Relaxed structures: Sn2Si3Ge5

Biaxial strain was applied to Sn2Si3Ge5 in the (001) plane. Positive strain is tensile. The atoms and the rest of the lattice relaxed, so that the only stress is the imposed one.

Sn2Si3Ge5 (I-4m2), relaxed in rSCAN (VASP):
{"group": "I-4m2", "cell": {"a": 4.081, "c": 28.999}, "sites": [["Ge", "2c", 0, 0.5, 0.25], ["Ge", "4f", 0, 0.5, 0.046], ["Ge", "4f", 0, 0.5, 0.6575], ["Si", "2b", 0, 0, 0.5], ["Si", "4e", 0, 0, 0.2966], ["Sn", "4e", 0, 0, 0.1017]]}

Sn2Si3Ge5 (I-4m2), relaxed in vdW-DF (SIESTA):
{"group": "I-4m2", "cell": {"a": 4.219, "c": 29.973}, "sites": [["Ge", "2d", 0, 0.5, 0.75], ["Ge", "4f", 0, 0.5, 0.1575], ["Ge", "4f", 0, 0.5, 0.5461], ["Si", "2a", 0, 0, 0], ["Si", "4e", 0, 0, 0.2035], ["Sn", "4e", 0, 0, 0.3982]]}

Sn2Si3Ge5 (I-4m2), -2.4% biaxial strain in the (001) plane, relaxed in PBEsol (VASP):
{"group": "I-4m2", "cell": {"a": 3.973, "c": 29.408}, "sites": [["Ge", "2c", 0, 0.5, 0.25], ["Ge", "4f", 0, 0.5, 0.0459], ["Ge", "4f", 0, 0.5, 0.6576], ["Si", "2b", 0, 0, 0.5], ["Si", "4e", 0, 0, 0.2966], ["Sn", "4e", 0, 0, 0.1017]]}

Sn2Si3Ge5 (I-4m2), -2.4% biaxial strain in the (001) plane, relaxed in rSCAN (VASP):
{"group": "I-4m2", "cell": {"a": 3.983, "c": 29.517}, "sites": [["Ge", "2c", 0, 0.5, 0.25], ["Ge", "4f", 0, 0.5, 0.0459], ["Ge", "4f", 0, 0.5, 0.6576], ["Si", "2b", 0, 0, 0.5], ["Si", "4e", 0, 0, 0.2966], ["Sn", "4e", 0, 0, 0.1017]]}

Sn2Si3Ge5 (I-4m2), -2.4% biaxial strain in the (001) plane, relaxed in vdW-DF (SIESTA):
{"group": "I-4m2", "cell": {"a": 4.118, "c": 30.474}, "sites": [["Ge", "2c", 0, 0.5, 0.25], ["Ge", "4f", 0, 0.5, 0.046], ["Ge", "4f", 0, 0.5, 0.6575], ["Si", "2b", 0, 0, 0.5], ["Si", "4e", 0, 0, 0.2966], ["Sn", "4e", 0, 0, 0.1018]]}

Sn2Si3Ge5 (I-4m2), -1.2% biaxial strain in the (001) plane, relaxed in PBEsol (VASP):
{"group": "I-4m2", "cell": {"a": 4.022, "c": 29.13}, "sites": [["Ge", "2d", 0, 0.5, 0.75], ["Ge", "4f", 0, 0.5, 0.1576], ["Ge", "4f", 0, 0.5, 0.5459], ["Si", "2a", 0, 0, 0], ["Si", "4e", 0, 0, 0.2034], ["Sn", "4e", 0, 0, 0.3982]]}

Sn2Si3Ge5 (I-4m2), -1.2% biaxial strain in the (001) plane, relaxed in rSCAN (VASP):
{"group": "I-4m2", "cell": {"a": 4.032, "c": 29.259}, "sites": [["Ge", "2c", 0, 0.5, 0.25], ["Ge", "4f", 0, 0.5, 0.046], ["Ge", "4f", 0, 0.5, 0.6575], ["Si", "2b", 0, 0, 0.5], ["Si", "4e", 0, 0, 0.2966], ["Sn", "4e", 0, 0, 0.1017]]}

Sn2Si3Ge5 (I-4m2), -1.2% biaxial strain in the (001) plane, relaxed in vdW-DF (SIESTA):
{"group": "I-4m2", "cell": {"a": 4.169, "c": 30.228}, "sites": [["Ge", "2c", 0, 0.5, 0.25], ["Ge", "4f", 0, 0.5, 0.0461], ["Ge", "4f", 0, 0.5, 0.6575], ["Si", "2b", 0, 0, 0.5], ["Si", "4e", 0, 0, 0.2966], ["Sn", "4e", 0, 0, 0.1018]]}

Sn2Si3Ge5 (I-4m2), +1.2% biaxial strain in the (001) plane, relaxed in PBEsol (VASP):
{"group": "I-4m2", "cell": {"a": 4.119, "c": 28.559}, "sites": [["Ge", "2c", 0, 0.5, 0.25], ["Ge", "4f", 0, 0.5, 0.0459], ["Ge", "4f", 0, 0.5, 0.6577], ["Si", "2b", 0, 0, 0.5], ["Si", "4e", 0, 0, 0.2965], ["Sn", "4e", 0, 0, 0.1018]]}

Sn2Si3Ge5 (I-4m2), +1.2% biaxial strain in the (001) plane, relaxed in rSCAN (VASP):
{"group": "I-4m2", "cell": {"a": 4.13, "c": 28.732}, "sites": [["Ge", "2c", 0, 0.5, 0.25], ["Ge", "4f", 0, 0.5, 0.046], ["Ge", "4f", 0, 0.5, 0.6575], ["Si", "2b", 0, 0, 0.5], ["Si", "4e", 0, 0, 0.2965], ["Sn", "4e", 0, 0, 0.1018]]}

Sn2Si3Ge5 (I-4m2), +1.2% biaxial strain in the (001) plane, relaxed in vdW-DF (SIESTA):
{"group": "I-4m2", "cell": {"a": 4.27, "c": 29.716}, "sites": [["Ge", "2c", 0, 0.5, 0.25], ["Ge", "4f", 0, 0.5, 0.0462], ["Ge", "4f", 0, 0.5, 0.6574], ["Si", "2b", 0, 0, 0.5], ["Si", "4e", 0, 0, 0.2965], ["Sn", "4e", 0, 0, 0.1018]]}

Sn2Si3Ge5 (I-4m2), +2.4% biaxial strain in the (001) plane, relaxed in PBEsol (VASP):
{"group": "I-4m2", "cell": {"a": 4.168, "c": 28.259}, "sites": [["Ge", "2c", 0, 0.5, 0.25], ["Ge", "4f", 0, 0.5, 0.0459], ["Ge", "4f", 0, 0.5, 0.6577], ["Si", "2b", 0, 0, 0.5], ["Si", "4e", 0, 0, 0.2964], ["Sn", "4e", 0, 0, 0.1018]]}

Sn2Si3Ge5 (I-4m2), +2.4% biaxial strain in the (001) plane, relaxed in rSCAN (VASP):
{"group": "I-4m2", "cell": {"a": 4.179, "c": 28.465}, "sites": [["Ge", "2d", 0, 0.5, 0.75], ["Ge", "4f", 0, 0.5, 0.1575], ["Ge", "4f", 0, 0.5, 0.5461], ["Si", "2a", 0, 0, 0], ["Si", "4e", 0, 0, 0.2035], ["Sn", "4e", 0, 0, 0.3982]]}

Sn2Si3Ge5 (I-4m2), +2.4% biaxial strain in the (001) plane, relaxed in vdW-DF (SIESTA):
{"group": "I-4m2", "cell": {"a": 4.32, "c": 29.471}, "sites": [["Ge", "2c", 0, 0.5, 0.25], ["Ge", "4f", 0, 0.5, 0.0462], ["Ge", "4f", 0, 0.5, 0.6574], ["Si", "2b", 0, 0, 0.5], ["Si", "4e", 0, 0, 0.2965], ["Sn", "4e", 0, 0, 0.1018]]}

Sn2Si3Ge5 (I-4m2), +2.4% biaxial strain in the (001) plane, other dimensions held, relaxed in PBEsol (VASP):
{"group": "I-4m2", "cell": {"a": 4.168, "c": 28.843}, "sites": [["Ge", "2c", 0, 0.5, 0.25], ["Ge", "4f", 0, 0.5, 0.046], ["Ge", "4f", 0, 0.5, 0.6575], ["Si", "2b", 0, 0, 0.5], ["Si", "4e", 0, 0, 0.2965], ["Sn", "4e", 0, 0, 0.1018]]}

Sn2Si3Ge5 (I-4m2), +2.4% biaxial strain in the (001) plane, other dimensions held, relaxed in rSCAN (VASP):
{"group": "I-4m2", "cell": {"a": 4.179, "c": 29.009}, "sites": [["Ge", "2d", 0, 0.5, 0.75], ["Ge", "4f", 0, 0.5, 0.1574], ["Ge", "4f", 0, 0.5, 0.5461], ["Si", "2a", 0, 0, 0], ["Si", "4e", 0, 0, 0.2034], ["Sn", "4e", 0, 0, 0.3983]]}

Sn2Si3Ge5 (I-4m2), +2.4% biaxial strain in the (001) plane, other dimensions held, relaxed in vdW-DF (SIESTA):
{"group": "I-4m2", "cell": {"a": 4.32, "c": 29.969}, "sites": [["Ge", "2c", 0, 0.5, 0.25], ["Ge", "4f", 0, 0.5, 0.0463], ["Ge", "4f", 0, 0.5, 0.6574], ["Si", "2b", 0, 0, 0.5], ["Si", "4e", 0, 0, 0.2965], ["Sn", "4e", 0, 0, 0.1018]]}
